Relaxed structures: Cu2CoAl4

In Cu2CoAl4, every Cu atom was replaced by Ni, Ir or Pt. Each began in the structure of Cu2CoAl4, and the atoms and the lattice relaxed within its symmetry.

Cu2CoAl4 (P4/mmm), relaxed in LDA (VASP):
{"group": "P4/mmm", "cell": {"a": 4.03, "c": 5.693}, "sites": [["Al", "4i", 0, 0.5, 0.2545], ["Co", "1a", 0, 0, 0], ["Cu", "1b", 0, 0, 0.5], ["Cu", "1c", 0.5, 0.5, 0]]}

Cu2CoAl4 (P4/mmm), relaxed in MS1 (VASP):
{"group": "P4/mmm", "cell": {"a": 4.069, "c": 5.734}, "sites": [["Al", "4i", 0, 0.5, 0.2552], ["Co", "1a", 0, 0, 0], ["Cu", "1b", 0, 0, 0.5], ["Cu", "1c", 0.5, 0.5, 0]]}

Cu2CoAl4 (P4/mmm), relaxed in r2SCAN+rVV10 (our DFT code):
{"group": "P4/mmm", "cell": {"a": 4.054, "c": 5.747}, "sites": [["Al", "4i", 0, 0.5, 0.2549], ["Co", "1a", 0, 0, 0], ["Cu", "1b", 0, 0, 0.5], ["Cu", "1c", 0.5, 0.5, 0]]}

Cu2CoAl4 (P4/mmm), relaxed in HISS (our DFT code):
{"group": "P4/mmm", "cell": {"a": 4.044, "c": 5.781}, "sites": [["Al", "4i", 0, 0.5, 0.2546], ["Co", "1a", 0, 0, 0], ["Cu", "1b", 0, 0, 0.5], ["Cu", "1c", 0.5, 0.5, 0]]}

Ni2CoAl4 (P4/mmm), spin-polarized, relaxed in PBEsol (our DFT code):
{"group": "P4/mmm", "cell": {"a": 4.009, "c": 5.626}, "sites": [["Al", "4i", 0, 0.5, 0.2568], ["Co", "1a", 0, 0, 0], ["Ni", "1b", 0, 0, 0.5], ["Ni", "1c", 0.5, 0.5, 0]]}

Ni2CoAl4 (P4/mmm), spin-polarized, relaxed in MS1 (VASP):
{"group": "P4/mmm", "cell": {"a": 4.038, "c": 5.634}, "sites": [["Al", "4i", 0, 0.5, 0.2573], ["Co", "1a", 0, 0, 0], ["Ni", "1b", 0, 0, 0.5], ["Ni", "1c", 0.5, 0.5, 0]]}

Ni2CoAl4 (P4/mmm), spin-polarized, relaxed in r2SCAN+rVV10 (our DFT code):
{"group": "P4/mmm", "cell": {"a": 4.022, "c": 5.627}, "sites": [["Al", "4i", 0, 0.5, 0.2572], ["Co", "1a", 0, 0, 0], ["Ni", "1b", 0, 0, 0.5], ["Ni", "1c", 0.5, 0.5, 0]]}

Ir2CoAl4 (P4/mmm), spin-polarized, relaxed in PBEsol (our DFT code):
{"group": "P4/mmm", "cell": {"a": 4.148, "c": 5.787}, "sites": [["Al", "4i", 0, 0.5, 0.2539], ["Co", "1a", 0, 0, 0], ["Ir", "1b", 0, 0, 0.5], ["Ir", "1c", 0.5, 0.5, 0]]}

Ir2CoAl4 (P4/mmm), spin-polarized, relaxed in MS1 (VASP):
{"group": "P4/mmm", "cell": {"a": 4.164, "c": 5.802}, "sites": [["Al", "4i", 0, 0.5, 0.2526], ["Co", "1a", 0, 0, 0], ["Ir", "1b", 0, 0, 0.5], ["Ir", "1c", 0.5, 0.5, 0]]}

Ir2CoAl4 (P4/mmm), spin-polarized, relaxed in r2SCAN+rVV10 (our DFT code):
{"group": "P4/mmm", "cell": {"a": 4.159, "c": 5.774}, "sites": [["Al", "4i", 0, 0.5, 0.2524], ["Co", "1a", 0, 0, 0], ["Ir", "1b", 0, 0, 0.5], ["Ir", "1c", 0.5, 0.5, 0]]}

Pt2CoAl4 (P4/mmm), spin-polarized, relaxed in PBEsol (our DFT code):
{"group": "P4/mmm", "cell": {"a": 4.184, "c": 5.871}, "sites": [["Al", "4i", 0, 0.5, 0.2544], ["Co", "1a", 0, 0, 0], ["Pt", "1b", 0, 0, 0.5], ["Pt", "1c", 0.5, 0.5, 0]]}

Pt2CoAl4 (P4/mmm), spin-polarized, relaxed in LDA (VASP):
{"group": "P4/mmm", "cell": {"a": 4.153, "c": 5.841}, "sites": [["Al", "4i", 0, 0.5, 0.2536], ["Co", "1a", 0, 0, 0], ["Pt", "1b", 0, 0, 0.5], ["Pt", "1c", 0.5, 0.5, 0]]}

Pt2CoAl4 (P4/mmm), spin-polarized, relaxed in MS1 (VASP):
{"group": "P4/mmm", "cell": {"a": 4.202, "c": 5.891}, "sites": [["Al", "4i", 0, 0.5, 0.254], ["Co", "1a", 0, 0, 0], ["Pt", "1b", 0, 0, 0.5], ["Pt", "1c", 0.5, 0.5, 0]]}

Pt2CoAl4 (P4/mmm), spin-polarized, relaxed in r2SCAN+rVV10 (our DFT code):
{"group": "P4/mmm", "cell": {"a": 4.195, "c": 5.874}, "sites": [["Al", "4i", 0, 0.5, 0.2541], ["Co", "1a", 0, 0, 0], ["Pt", "1b", 0, 0, 0.5], ["Pt", "1c", 0.5, 0.5, 0]]}

Pt2CoAl4 (P4/mmm), spin-polarized, relaxed in HSE06 (our DFT code):
{"group": "P4/mmm", "cell": {"a": 4.202, "c": 5.931}, "sites": [["Al", "4i", 0, 0.5, 0.2543], ["Co", "1a", 0, 0, 0], ["Pt", "1b", 0, 0, 0.5], ["Pt", "1c", 0.5, 0.5, 0]]}

Pt2CoAl4 (P4/mmm), spin-polarized, relaxed in HISS (our DFT code):
{"group": "P4/mmm", "cell": {"a": 4.193, "c": 5.928}, "sites": [["Al", "4i", 0, 0.5, 0.2541], ["Co", "1a", 0, 0, 0], ["Pt", "1b", 0, 0, 0.5], ["Pt", "1c", 0.5, 0.5, 0]]}

Ir2CoAl4 (P4/mmm), held on the lattice of Cu2CoAl4, spin-polarized, relaxed in r2SCAN (our DFT code):
{"group": "P4/mmm", "cell": {"a": 4.064, "c": 5.757}, "sites": [["Al", "4i", 0, 0.5, 0.2537], ["Co", "1a", 0, 0, 0], ["Ir", "1b", 0, 0, 0.5], ["Ir", "1c", 0.5, 0.5, 0]]}

Ir2CoAl4 (P4/mmm), held on the lattice of Cu2CoAl4, spin-polarized, relaxed in PBEsol (our DFT code):
{"group": "P4/mmm", "cell": {"a": 4.063, "c": 5.741}, "sites": [["Al", "4i", 0, 0.5, 0.2551], ["Co", "1a", 0, 0, 0], ["Ir", "1b", 0, 0, 0.5], ["Ir", "1c", 0.5, 0.5, 0]]}

Ir2CoAl4 (P4/mmm), held on the lattice of Cu2CoAl4, spin-polarized, relaxed in MS1 (VASP):
{"group": "P4/mmm", "cell": {"a": 4.069, "c": 5.735}, "sites": [["Al", "4i", 0, 0.5, 0.2542], ["Co", "1a", 0, 0, 0], ["Ir", "1b", 0, 0, 0.5], ["Ir", "1c", 0.5, 0.5, 0]]}

Ir2CoAl4 (P4/mmm), held on the lattice of Cu2CoAl4, spin-polarized, relaxed in r2SCAN+rVV10 (our DFT code):
{"group": "P4/mmm", "cell": {"a": 4.054, "c": 5.747}, "sites": [["Al", "4i", 0, 0.5, 0.254], ["Co", "1a", 0, 0, 0], ["Ir", "1b", 0, 0, 0.5], ["Ir", "1c", 0.5, 0.5, 0]]}
